Relaxed structures: BaThTe4

In BaThTe4, one Te atom in 24 (next to 1 Te) was replaced by S or I. All runs used one cell of 36 atoms, in which the atoms and the lattice relaxed.

BaThTe4 (C2/m), relaxed in r2SCAN+D3(BJ)-ATM:
{"group": "C2/m", "cell": {"a": 16.183, "b": 6.483, "c": 10.442, "beta": 128.95}, "sites": [["Ba", "4i", 0.0981, 0, 0.3031], ["Te", "4i", 0.101, 0, 0.6519], ["Te", "4i", 0.1125, 0.5, 0.445], ["Te", "8j", 0.1421, 0.2503, 0.0456], ["Th", "4i", 0.1415, 0.5, 0.7799]]}

S substituting for Te (next to 1 Te) in BaThTe4 (C2/m), 1 in 24, relaxed in r2SCAN:
36
Lattice="-6.6332 0 8.1134 9.6831 0 8.1445 8.1581 9.7315 0.0155" pbc="T T T"
Th 4.401 6.454 1.78
Ba -0.437 0 2.533
Te 4.229 3.236 2.839
Te 7.035 6.51 3.634
Te 2.676 0 4.537
Te 2.642 6.486 4.493
S -2.994 0 5.243
Te 5.499 3.274 5.308
Ba 1.97 3.248 5.684
Ba 10.128 6.483 5.7
Th 5.273 6.606 6.299
Th 5.321 0 6.376
Te -0.501 1.563 7.716
Te -0.532 4.789 7.722
Te 7.626 4.942 7.737
Te 7.658 8.168 7.732
Te 7.665 1.638 7.799
Te 15.824 8.093 7.815
Te -4.612 1.595 8.501
Te 3.585 1.633 8.527
Te 11.726 4.816 8.495
Te 3.568 4.916 8.48
Te 3.546 8.136 8.516
Te 11.743 8.099 8.542
Th -2.231 0 9.931
Th 5.926 3.277 9.909
Ba 1.121 3.245 10.565
Ba 9.279 6.486 10.581
Te 5.754 6.496 10.968
Te 5.79 0 11.087
Te 0.404 0 11.755
Te 8.56 3.222 11.763
Te 4.167 3.246 12.622
Te 7.024 6.458 13.437
Ba 3.483 0 13.806
Th 6.798 3.125 14.428

S substituting for Te (next to 1 Te) in BaThTe4 (C2/m), 1 in 24, relaxed in PBEsol:
36
Lattice="-6.5377 0 7.9517 9.5041 0 7.9498 8.0209 9.5074 -0.0009" pbc="T T T"
Th 4.327 6.312 1.735
Ba -0.431 0 2.52
Te 4.142 3.162 2.726
Te 6.93 6.347 3.546
Te 2.609 0 4.425
Te 2.567 6.34 4.385
S -2.938 0 5.193
Te 5.405 3.209 5.225
Ba 1.926 3.175 5.529
Ba 9.947 6.333 5.528
Th 5.217 0 6.219
Th 5.166 6.481 6.155
Te -0.503 4.703 7.54
Te 7.518 4.804 7.539
Te -0.453 1.541 7.552
Te 7.57 1.593 7.612
Te 15.591 7.914 7.611
Te 7.568 7.966 7.551
Te -4.606 1.567 8.347
Te 3.467 1.584 8.343
Te 11.469 4.716 8.291
Te 3.448 4.792 8.291
Te 3.415 7.94 8.346
Te 11.487 7.923 8.342
Th -2.206 0 9.705
Th 5.81 3.195 9.686
Ba 9.096 6.336 10.35
Ba 1.075 3.172 10.351
Te 5.625 6.346 10.677
Te 5.656 0 10.794
Te 0.394 0 11.501
Te 8.413 3.16 11.496
Te 4.05 3.167 12.335
Te 6.888 6.298 13.176
Ba 3.397 0 13.486
Th 6.65 3.026 14.106

I substituting for Te (next to 1 Te) in BaThTe4 (C2/m), 1 in 24, relaxed in r2SCAN:
36
Lattice="-6.6872 0 8.1915 9.8028 0 8.2565 8.245 9.6455 0.0325" pbc="T T T"
Th 4.416 6.574 1.774
Ba -0.415 0 2.447
Te 4.28 3.248 2.913
Te 7.065 6.482 3.711
Te 2.76 6.466 4.545
Te 2.759 0 4.634
Te 5.517 3.243 5.401
I -2.779 0 5.538
Ba 1.948 3.232 5.696
Ba 10.193 6.414 5.728
Th 5.38 6.448 6.442
Th 5.376 0 6.643
Te 7.865 1.712 7.76
Te -0.487 4.801 7.863
Te 7.758 4.845 7.895
Te -0.481 1.664 7.952
Te 7.764 7.981 7.984
Te 3.453 1.734 8.52
Te -4.605 1.625 8.621
Te 11.848 4.786 8.649
Te 3.603 4.86 8.617
Te 11.698 7.911 8.552
Te 3.64 8.021 8.654
Th 5.974 3.071 9.998
Th -2.231 0 10.114
Te 5.908 0 10.505
Ba 1.127 3.236 10.778
Ba 9.372 6.41 10.81
Te 5.838 6.397 11.137
Te 8.623 3.163 11.935
Te 0.367 0 11.992
Te 4.318 3.18 12.769
Te 7.075 6.402 13.625
Ba 3.533 0 13.858
Th 6.938 3.197 14.666
Te 9.422 7.933 15.984

I substituting for Te (next to 1 Te) in BaThTe4 (C2/m), 1 in 24, relaxed in PBEsol:
36
Lattice="-6.5935 0 7.9918 9.6015 0 8.0032 8.0975 9.4976 0.0057" pbc="T T T"
Th 4.34 6.443 1.682
Ba -0.403 0 2.421
Te 4.174 3.196 2.785
Te 6.938 6.371 3.582
Te 2.685 6.351 4.401
Te 2.687 0 4.518
Te 5.419 3.18 5.291
I -2.745 0 5.358
Ba 1.899 3.181 5.519
Ba 9.997 6.316 5.525
Th 5.258 6.348 6.255
Th 5.258 0 6.505
Te 7.768 1.673 7.532
Te -0.46 4.719 7.645
Te -0.464 1.609 7.723
Te 7.638 4.779 7.651
Te 7.633 7.888 7.729
Te 3.306 1.697 8.315
Te 11.404 7.801 8.32
Te -4.586 1.586 8.395
Te 11.556 4.708 8.389
Te 3.459 4.79 8.384
Te 3.511 7.912 8.401
Th 5.844 3.054 9.68
Th -2.216 0 9.848
Te 5.765 0 10.135
Ba 1.061 3.18 10.514
Ba 9.159 6.318 10.519
Te 5.678 6.302 10.782
Te 8.442 3.126 11.579
Te 0.328 0 11.701
Te 4.189 3.147 12.399
Te 6.923 6.317 13.288
Ba 3.437 0 13.429
Th 6.762 3.149 14.253
Te 9.272 7.825 15.53

I substituting for Te (next to 1 Te) in BaThTe4 (C2/m), 1 in 24, relaxed in r2SCAN+D3(BJ)-ATM:
36
Lattice="-6.6312 0 8.1303 9.7303 0 8.2028 8.1807 9.6072 0.0362" pbc="T T T"
Th 4.384 6.542 1.763
Ba -0.406 0 2.449
Te 4.24 3.233 2.888
Te 7.031 6.451 3.682
Te 2.725 6.433 4.519
Te 2.714 0 4.606
Te 5.482 3.227 5.372
I -2.738 0 5.497
Ba 1.925 3.219 5.65
Ba 10.106 6.388 5.686
Th 5.345 6.42 6.401
Th 5.336 0 6.593
Te 7.826 1.691 7.709
Te -0.465 4.789 7.805
Te 7.716 4.818 7.841
Te -0.456 1.649 7.891
Te 7.725 7.959 7.928
Te 3.418 1.727 8.467
Te 11.599 7.88 8.504
Te -4.583 1.622 8.557
Te 3.558 4.84 8.561
Te 11.738 4.767 8.597
Te 3.598 7.985 8.593
Th 5.933 3.066 9.929
Th -2.211 0 10.037
Te 5.852 0 10.444
Ba 1.129 3.221 10.71
Ba 9.31 6.386 10.746
Te 5.789 6.374 11.054
Te 8.58 3.156 11.849
Te 0.386 0 11.9
Te 4.275 3.174 12.686
Te 7.031 6.381 13.539
Ba 3.52 0 13.737
Th 6.895 3.187 14.568
Te 9.375 7.916 15.875
